Relaxed structures: Lu2MnS4

A uniaxial stress strained Lu2MnS4 along [110]. Positive strain is tensile. The atoms and the rest of the lattice relaxed, so that the only stress is the imposed one.

Lu2MnS4 (Fd-3m), +0.5% uniaxial strain along [110], spin-polarized, relaxed in PBEsol (VASP):
{"group": "Imma", "cell": {"a": 7.594, "b": 7.637, "c": 10.72}, "sites": [["Lu", "4b", 0, 0, 0.5], ["Lu", "4c", 0.25, 0.25, 0.25], ["Mn", "4e", 0, 0.25, 0.8743], ["S", "8h", 0, 0.008, 0.2531], ["S", "8i", 0.2422, 0.25, 0.497]]}

Lu2MnS4 (Fd-3m), +1% uniaxial strain along [110], spin-polarized, relaxed in PBEsol (VASP):
{"group": "Imma", "cell": {"a": 7.588, "b": 7.675, "c": 10.692}, "sites": [["Lu", "4b", 0, 0, 0.5], ["Lu", "4c", 0.25, 0.25, 0.25], ["Mn", "4e", 0, 0.25, 0.8737], ["S", "8h", 0, 0.0087, 0.2525], ["S", "8i", 0.2415, 0.25, 0.4976]]}

Lu2MnS4 (Fd-3m), +1.5% uniaxial strain along [110], spin-polarized, relaxed in PBEsol (VASP):
{"group": "Imma", "cell": {"a": 7.583, "b": 7.713, "c": 10.663}, "sites": [["Lu", "4b", 0, 0, 0.5], ["Lu", "4c", 0.25, 0.25, 0.25], ["Mn", "4e", 0, 0.25, 0.8731], ["S", "8h", 0, 0.0095, 0.2519], ["S", "8i", 0.2409, 0.25, 0.4982]]}

Lu2MnS4 (Fd-3m), +1.5% uniaxial strain along [110], other dimensions held, spin-polarized, relaxed in PBEsol (VASP):
{"group": "Imma", "cell": {"a": 7.599, "b": 7.713, "c": 10.747}, "sites": [["Lu", "4b", 0, 0, 0.5], ["Lu", "4c", 0.25, 0.25, 0.25], ["Mn", "4e", 0, 0.25, 0.8734], ["S", "8h", 0, 0.0089, 0.253], ["S", "8i", 0.2414, 0.25, 0.4971]]}
